Relaxed structures: PtCu4

Films of PtCu4 with (001) faces were cut to different thicknesses. Each has the bulk's composition, and bare surfaces. Indices refer to the conventional cell of the ordered crystal (Immm). On the cubic axes of the simpler crystal in which Cu and Pt aren't told apart, (001) is of the type {110}. The in-plane lattice was held at the bulk's, and all atoms relaxed.

PtCu4 (Immm), relaxed in PBE (VASP):
{"group": "Immm", "cell": {"a": 2.704, "b": 3.604, "c": 13.164}, "sites": [["Cu", "4i", 0, 0, 0.202], ["Cu", "4i", 0, 0, 0.3946], ["Pt", "2a", 0, 0, 0]]}

The (001) surface of PtCu4 (Immm), 6.6 Å film, relaxed in PBE (VASP):
5
Lattice="3.6038 0 0 0 2.7044 0 0 0 18.3144" pbc="T T F"
Cu 1.802 1.352 6.572
Cu 0 0 7.712
Pt 1.802 1.352 9.157
Cu 0 0 10.602
Cu 1.802 1.352 11.743

The (001) surface of PtCu4 (Immm), 13.2 Å film, relaxed in PBE (VASP):
10
Lattice="3.6038 0 0 0 2.7044 0 0 0 24.8911" pbc="T T F"
Cu 1.802 1.352 6.574
Cu 0 0 7.721
Pt 1.802 1.352 9.161
Cu 0 0 10.546
Cu 1.802 1.352 11.807
Cu 0 0 13.084
Cu 1.802 1.352 14.345
Pt 0 0 15.73
Cu 1.802 1.352 17.171
Cu 0 0 18.317

The (001) surface of PtCu4 (Immm), 19.7 Å film, relaxed in PBE (VASP):
15
Lattice="3.6038 0 0 0 2.7044 0 0 0 31.4679" pbc="T T F"
Cu 1.802 1.352 6.557
Cu 0 0 7.704
Pt 1.802 1.352 9.15
Cu 0 0 10.533
Cu 1.802 1.352 11.801
Cu 0 0 13.072
Cu 1.802 1.352 14.343
Pt 0 0 15.734
Cu 1.802 1.352 17.125
Cu 0 0 18.396
Cu 1.802 1.352 19.667
Cu 0 0 20.935
Pt 1.802 1.352 22.317
Cu 0 0 23.764
Cu 1.802 1.352 24.911
